TaNb4Ga3 (I4/mcm)

The starting structure is a calculated one from the Alexandria database (agm006095517).

Method
We optimised the atoms and lattice with plane-wave r2SCAN in our DFT code, keeping the symmetry. We then ran the hybrid HSE06 (our DFT code) on the result. For comparison we relaxed it with PBEsol (our DFT code) and the machine-learned potential PET-OMAD-S.

Computing times, on virtual CPUs of a shared Intel Xeon server
Method | k-points | One run
r2SCAN (our DFT code) | 7×7×7 | 1.8 min on 2 CPUs
r2SCAN (VASP) | 7×7×7 | not given
PBEsol (our DFT code) | 7×7×7 | 96 s on 1 CPU
HSE06 (our DFT code) | 7×7×7 | 2.1 min on 16 CPUs
PET-OMAD-S | n/a | under 1 s on 1 CPU
One run is the wall time to compute the 16-atom cell from scratch, at fixed geometry with those k-points, plus any analysis of its bands, orbitals and charges, which differs between methods.

HSE06 tends to make a metal's bands too wide and its moments too large, so a GGA is often nearer to measurement. The density of states is a broadened average over interpolated bands, and can be 20% or more from the value at the Fermi level itself. A review of the runs doubts the density of states, as the average over energy may be far from the value at the Fermi level itself, and can even change the other way.

Structure
data_TaNb4Ga3
_symmetry_space_group_name_H-M 'I4/mcm'
_symmetry_Int_Tables_number 140
_cell_length_a 10.269
_cell_length_b 10.269
_cell_length_c 5.104
_cell_angle_alpha 90
_cell_angle_beta 90
_cell_angle_gamma 90
loop_
_atom_site_label
_atom_site_fract_x
_atom_site_fract_y
_atom_site_fract_z
Ga1 0 0 0.25
Ga2 0.3354 0.1646 0
Nb1 0.0763 0.2219 0
Ta1 0 0.5 0.25

Stability
At 0 K, PBEsol finds no imaginary vibration at the zone centre.

Properties
Formation energy (eV/atom): r2SCAN gives −0.397, PBEsol gives −0.359, PET-OMAD-S gives −0.351
Volume per atom (Å³): r2SCAN gives 16.82, PBEsol gives 16.47, PET-OMAD-S gives 16.47
Bulk modulus (GPa): PBEsol gives 182, PET-OMAD-S gives 163
Density of states within 0.4 eV of E_F (states/eV per atom): r2SCAN gives 0.62, HSE06 gives 0.49, PBEsol gives 0.68

It has no band gap in r2SCAN, and the states at the Fermi level are mainly Nb d. It has none in HSE06 either.